Crystal record: Y2Ni3MnGe4 (P-4m2)

The starting structure is a calculated one from the Alexandria database (agm004508476).

How was it computed?
r2SCAN: meta-GGA DFT (VASP), gave the structure
PBEsol: plane-wave DFT (Quantum ESPRESSO), relaxed for itself
MACE-MPA-0: machine-learned potential, relaxed for itself
v2-sregTM: meta-GGA DFT (VASP), at the r2SCAN geometry

Computing times, on virtual CPUs of a shared Intel Xeon server
Method | k-points | One run
r2SCAN (VASP) | 7×7×3 | not given
r2SCAN (GPAW) | 7×7×3 | 4.4 min on 8 CPUs
PBEsol (Quantum ESPRESSO) | 7×7×3 | not given
v2-sregTM (VASP) | 7×7×3 | not given
MACE-MPA-0 | n/a | under 1 s on 1 CPU
PBEsol+DMFT (w2dynamics) | 8×8×4 | not given
One run is the wall time to compute the 10-atom cell from scratch, at fixed geometry with those k-points, plus any analysis of its bands, orbitals and charges, which differs between methods. DMFT's k-points and times are for primitive cells, which can have fewer atoms, and one run covers its bands and all the iterations of its loop.

r2SCAN tends to overstate a metal's moments. The formation energy's elemental references include antiferromagnetic fcc Mn. v2-sregTM is a simplified and regularised form of Tao and Mo's meta-GGA. The density of states is a broadened average over interpolated bands, and can be 20% or more from the value at the Fermi level itself. The spins were started parallel, and another order may lie lower.

What does the calculation predict?
Formation energy (eV/atom): r2SCAN gives −0.701, PBEsol gives −0.681, MACE-MPA-0 gives −0.640
Spin moment per atom (μB): r2SCAN gives 0.36, PBEsol gives 0.24, v2-sregTM gives 0.31
Volume per atom (Å³): r2SCAN gives 16.30, PBEsol gives 15.70, MACE-MPA-0 gives 16.60
Bulk modulus (GPa): MACE-MPA-0 gives 97
Density of states at E_F (states/eV per atom): r2SCAN gives 0.46, PBEsol gives 0.54, v2-sregTM gives 0.53

It has no band gap in r2SCAN. r2SCAN-L in the program VASP has no result, as it failed a test of convergence. Dynamical mean-field theory (PBEsol+DMFT in w2dynamics; U = 6 eV and J = 0.76 eV on Mn d; U = 8.5 eV and J = 0.93 eV on Ni d) describes the paramagnet at 600 K. Such results depend on U and J. The paramagnet is a bad metal, in which d electrons of Mn scatter too strongly to form quasiparticles, so it has no mass enhancement. It has unscreened d moments of up to 2.9 μB.

What is known of its stability?
At 0 K, MACE-MPA-0 finds no imaginary vibration in a supercell of 40 atoms.

Where are the atoms?
The crystal is tetragonal (P-4m2). Its primitive cell in extended XYZ format, in Å:
10
Lattice="-4.0343 0 0 0 -4.0343 0 0 0 10.0171" pbc="T T T"
Mn 0 0 0
Ni -2.017 -2.017 0
Ni 0 -2.017 6.235
Ni -2.017 0 3.782
Ge -2.017 -2.017 5.009
Ge 0 0 5.009
Ge 0 -2.017 8.578
Ge -2.017 0 1.439
Y 0 -2.017 2.586
Y -2.017 0 7.431